Magnetic moments of Li3VO3 (Fmm2)

The starting structure is that of Li3SbO3 (I-43m), with Sb replaced by V.

VASP relaxed the atoms and the lattice in PBE+U, with PBE PAW potentials (Li_sv, O, V_pv), a 520 eV cutoff, Gaussian smearing of 0.05 eV, U = 3.25 eV on V d and 4×4×4 k-points along the computed cell's own vectors. r2SCAN was run once at that geometry, with no U, from the same starting spins. The spins are collinear and spin–orbit coupling is left out, so no moment has an orbital part. An atom's moment is the part within a sphere round it, so the atoms' moments needn't add up to the cell's. In a test, such moments on V to Ni lay typically 0.2 to 0.4 μB from measured ordered moments. In a test, a search of spin orders like the one below ended with antiparallel spins for three in four known antiferromagnets, and with parallel ones for seven in eight ferromagnets.

Computing times, on virtual CPUs of a shared server
Method | k-points | Work | Runs | Total CPU time
PBE+U (VASP) | 4×4×4 | 1 cell of 28 atoms, relaxed | 18 | 6.3 h
r2SCAN (VASP) | 4×4×4 | 1 cell of 28 atoms, fixed geometry | 1 | 58 min
A total includes any relaxation, mostly from another method's geometry, and further runs for band edges, spin states, other properties or references, whose cells and meshes can differ.

A machine-learned potential finds that the relaxed structure, once disturbed, distorts and gains about 30 meV per atom or more. The PBE+U formation energy is against the pure elements, each relaxed by the same method but with no U on V. It includes the fitted corrections of Wang et al. (2021) that the Materials Project uses: −0.687 eV for each O and −1.700 eV for each V. In a test on known compounds, such values lay typically 0.05 eV per atom from measured enthalpies, and over 0.18 in one case of ten. It doesn't show whether the crystal is stable against other compounds.

Net spin moment of the 28-atom cell: PBE+U gives 2.00 μB, r2SCAN gives 2.00 μB
Formation energy: PBE+U gives −2.117 eV/atom
Volume: PBE+U gives 10.57 Å³ per atom

In PBE+U the state given has antiparallel spins that don't cancel, and a gap at the computed k-points. Its spins started with sizes of 3 μB on V. The crystal was first relaxed from a start with parallel spins, and two other patterns of signs were then tried at that geometry. The lower lay 8 meV per atom of V below the first state, so it was relaxed in its turn and is the one given. The first had parallel spins, with a net moment of 6.00 μB for this cell. So small a difference leaves the true order open. The relaxation kept the symmetry of the atoms and their starting spins. Any distortions of under 0.02 Å were then averaged out. The crystal started in the space group I-43m and ended in Fmm2. That change may belong to this one state at 0 K, and need not be seen in a sample.

The crystal is orthorhombic (Fmm2). Its 28-atom cell in extended XYZ format, in Å:
28
Lattice="-4.1756 4.1782 4.1756 4.2406 -4.1782 4.2406 4.1756 4.1782 -4.1756" pbc="T T T"
Li 3.186 3.148 -0.718
Li 0.783 3.148 5.231
Li 0.925 4.913 -0.925
Li 0.813 5.226 3.097
Li 1.144 1.048 3.428
Li 3.428 1.048 1.144
Li 3.097 5.226 0.813
Li -0.718 3.148 3.186
Li 5.231 3.148 0.783
Li 1.079 3.373 1.079
Li 3.162 -0.805 3.162
Li -0.925 4.913 0.925
O 1.017 2.981 -1.017
O 3.22 3.193 1.197
O 3.043 -0.986 1.02
O -0.941 1.004 2.985
O 1.006 1.004 5.431
O 5.431 1.004 1.006
O 2.985 1.004 -0.941
O -1.017 2.981 1.017
O 1.02 -0.986 3.043
O 1.197 3.193 3.22
O 3.236 1.163 3.236
O 1.005 5.342 1.005
V -2.908 5.367 2.908
V 2.908 5.367 -2.908
V 3.032 3.02 3.032
V 1.209 -1.158 1.209

Spin moments in μB, in the same order of atoms:
PBE+U: 0.00 0.00 0.00 0.00 0.00 0.00 0.00 0.00 0.00 0.00 0.00 0.00 −0.04 −0.01 −0.01 0.04 0.04 0.04 0.04 −0.04 −0.01 −0.01 0.01 0.01 −0.93 −0.93 1.70 1.70
r2SCAN: 0.00 0.00 0.00 0.00 0.00 0.00 0.00 0.00 0.00 0.00 0.00 0.00 −0.06 0.00 0.00 0.05 0.05 0.05 0.05 −0.06 0.00 0.00 0.02 0.02 −0.77 −0.77 1.50 1.50